Relaxed structures: Cu2ZrSTe2

One point defect at a time was put into Cu2ZrSTe2: Zr-on-Cu antisite (next to 1 Cu, 2 S, 2 Te and 2 Zr); Te vacancy (4-fold site). The perfect cell has 24 atoms. Its lattice was held, and the atoms relaxed.

Cu2ZrSTe2 (P-1), relaxed in r2SCAN:
{"group": "P-1", "cell": {"a": 4.015, "b": 7.251, "c": 10.031, "alpha": 81.58, "beta": 78.46, "gamma": 90.0}, "sites": [["Cu", "2i", 0.0418, 0.1625, 0.9163], ["Cu", "2i", 0.2869, 0.5776, 0.4263], ["S", "2i", 0.0811, 0.8783, 0.8377], ["Te", "2i", 0.2499, 0.2182, 0.5], ["Te", "2i", 0.4204, 0.6251, 0.1592], ["Zr", "2i", 0.3614, 0.9519, 0.2772]]}

Cu2ZrSTe2 (P-1), relaxed in PBEsol:
{"group": "P-1", "cell": {"a": 3.968, "b": 7.092, "c": 9.9, "alpha": 98.13, "beta": 101.56, "gamma": 90.0}, "sites": [["Cu", "2i", 0.0418, 0.1627, 0.0837], ["Cu", "2i", 0.2867, 0.5782, 0.5735], ["S", "2i", 0.0805, 0.8708, 0.1609], ["Te", "2i", 0.2494, 0.2139, 0.4986], ["Te", "2i", 0.4209, 0.6178, 0.8417], ["Zr", "2i", 0.3625, 0.9537, 0.725]]}

A neutral Zr-on-Cu antisite (next to 1 Cu, 2 S, 2 Te and 2 Zr) in Cu2ZrSTe2 (P-1), 24-atom cell, spin-polarized, relaxed in r2SCAN:
24
Lattice="0 8.0298 0 1.0801 -4.0149 -7.1702 -9.8283 -2.0075 0.0048" pbc="T T T"
Zr -6.042 -4.013 -6.831
Zr -6.058 0.002 -6.815
S -0.653 0.001 -6.308
S -0.831 4.016 -6.344
Cu -8.131 -2.014 -6.012
Zr -8.233 2.001 -5.751
Te -4.033 -1.995 -5.655
Te -4.054 1.997 -5.632
Te -7.471 -3.834 -4.285
Te -7.492 -0.195 -4.277
Cu -4.919 -0.021 -4.166
Cu -4.89 4.038 -4.193
Cu -3.694 -2.001 -3.08
Cu -3.732 2.001 -3.067
Te -1.163 2.011 -2.725
Te -1.141 6.023 -2.716
Te -4.685 -0.004 -1.595
Te -4.702 4.021 -1.613
Cu -0.688 0.007 -1.188
Cu -0.634 4.012 -1.183
S -8.124 2.008 -0.861
S -8.14 -2.004 -0.846
Zr -2.735 2.085 -0.417
Zr -2.732 5.948 -0.425

A neutral Zr-on-Cu antisite (next to 1 Cu, 2 S, 2 Te and 2 Zr) in Cu2ZrSTe2 (P-1), 24-atom cell, spin-polarized, relaxed in PBEsol (doubtful):
24
Lattice="0 7.935 0 1.0432 -3.9675 -7.0144 -9.6994 -1.9838 -0.0265" pbc="T T T"
Zr -5.997 -3.912 -6.719
Zr -6.019 -0.051 -6.705
S -0.886 3.969 -6.162
S -0.626 -0.002 -6.126
Cu -8.028 -1.992 -5.941
Te -4.002 -1.964 -5.576
Zr -8.212 1.983 -5.576
Te -4.032 1.968 -5.578
Te -7.375 -3.757 -4.173
Te -7.403 -0.221 -4.168
Cu -4.86 -0.005 -4.1
Cu -4.818 3.978 -4.139
Cu -3.661 -1.975 -3.019
Cu -3.678 1.979 -3.028
Te -1.125 1.963 -2.728
Te -1.114 5.965 -2.717
Te -4.618 0.004 -1.55
Te -4.648 3.97 -1.581
Cu -0.63 3.961 -1.19
Cu -0.694 0 -1.124
S -8.018 1.982 -0.983
S -8.061 -1.98 -0.778
Zr -2.686 2.083 -0.417
Zr -2.68 5.858 -0.413

A neutral Te vacancy (4-fold site) in Cu2ZrSTe2 (P-1), 24-atom cell, spin-polarized, relaxed in r2SCAN:
23
Lattice="0 8.0298 0 1.0801 -4.0149 -7.1702 -9.8283 -2.0075 0.0048" pbc="T T T"
Zr -6.041 -4.022 -6.796
Zr -6.112 0.004 -6.838
S -0.601 -0.008 -6.407
S -0.61 4.021 -6.417
Cu -8.053 -2.035 -5.98
Cu -8.062 2.036 -5.989
Te -4.116 -1.985 -5.597
Te -4.026 1.995 -5.542
Te -7.585 -4.018 -4.453
Te -7.64 0.005 -4.479
Cu -5.085 0.005 -4.137
Cu -5.018 4.016 -4.143
Cu -3.783 -2.001 -3.034
Cu -3.987 2.005 -2.952
Te -1.214 6.015 -2.92
Te -4.712 -0.024 -1.564
Te -4.714 4.04 -1.563
Cu -0.384 -0.631 -1.008
Cu -0.382 4.637 -1.004
S -8.07 -1.964 -0.91
S -8.066 1.963 -0.903
Zr -2.713 6.015 -0.384
Zr -2.861 2.013 -0.224

A neutral Te vacancy (4-fold site) in Cu2ZrSTe2 (P-1), 24-atom cell, spin-polarized, relaxed in PBEsol:
23
Lattice="0 7.935 0 1.0432 -3.9675 -7.0144 -9.6994 -1.9838 -0.0265" pbc="T T T"
Zr -5.992 -3.974 -6.674
Zr -6.077 0.01 -6.726
S -0.605 -0.015 -6.224
S -0.625 3.97 -6.224
Cu -7.963 -2.012 -5.874
Cu -7.981 2.019 -5.881
Te -4.074 -1.956 -5.522
Te -4.011 1.967 -5.474
Te -7.569 0.008 -4.361
Te -7.518 -3.969 -4.323
Cu -5.028 0.003 -4.068
Cu -4.962 3.971 -4.07
Cu -3.743 -1.979 -2.983
Cu -3.894 1.98 -2.903
Te -1.194 5.949 -2.907
Te -4.646 -0.024 -1.521
Te -4.653 3.987 -1.515
S -7.978 -1.928 -0.967
Cu -0.401 -0.601 -0.997
S -7.963 1.933 -0.962
Cu -0.389 4.562 -1
Zr -2.68 5.938 -0.377
Zr -2.791 1.985 -0.249
